Hexagonal LaZn2B from first principles

This crystal was derived from LaPt2B (P6222) by replacing Pt by Zn.

Method
PBE: plane-wave DFT (VASP), gave the structure
SevenNet-l3i5: machine-learned potential, relaxed for itself

Computing times, on virtual CPUs of a shared server
Method | k-points | One run
PBE (VASP) | 7×7×4 | 3.3 min on 2 CPUs
SevenNet-l3i5 | n/a | under 1 s on 1 CPU
One run is the wall time to compute the 12-atom cell from scratch, at fixed geometry with those k-points, plus any analysis of its bands, orbitals and charges, which differs between methods.

A machine-learned potential finds that this structure, once disturbed, distorts and gains at least 77 meV per atom. The density of states is a broadened average over interpolated bands, and can be 20% or more from the value at the Fermi level itself.

Properties
Property | PBE | SevenNet-l3i5
Formation energy (eV/atom) | 0.003 | −0.137
Volume per atom (Å³) | 19.04 | 18.44
Bulk modulus (GPa) | n/a | 67
Density of states within 0.4 eV of E_F (states/eV per atom) | 0.55 | n/a

It has no band gap in PBE, and the states at the Fermi level are mainly La d and Zn p. PBE in the program GPAW has no result, as it didn't converge within the allowed steps. PBEsol in the program GPAW has no result, as it didn't converge within the allowed steps.

Stability
At 0 K, SevenNet-l3i5 finds it unstable, with imaginary vibration at the zone centre (down to 30i cm⁻¹).

Structure
The crystal is hexagonal (P6222). Its primitive cell in POSCAR format:
LaZn2B
1.0
-2.7241 4.7182 0
-2.7241 -4.7182 0
0 0 8.8875
B La Zn
3 3 6
Direct
0 0.5 0.1667
0.5 0.5 0.8333
0.5 0 0.5
0.5 0.5 0.3333
0 0.5 0.6667
0.5 0 0
0.3497 0.1748 0.6667
0.1748 0.8252 0.3333
0.8252 0.6503 0
0.8252 0.1748 0.3333
0.1748 0.3497 0
0.6503 0.8252 0.6667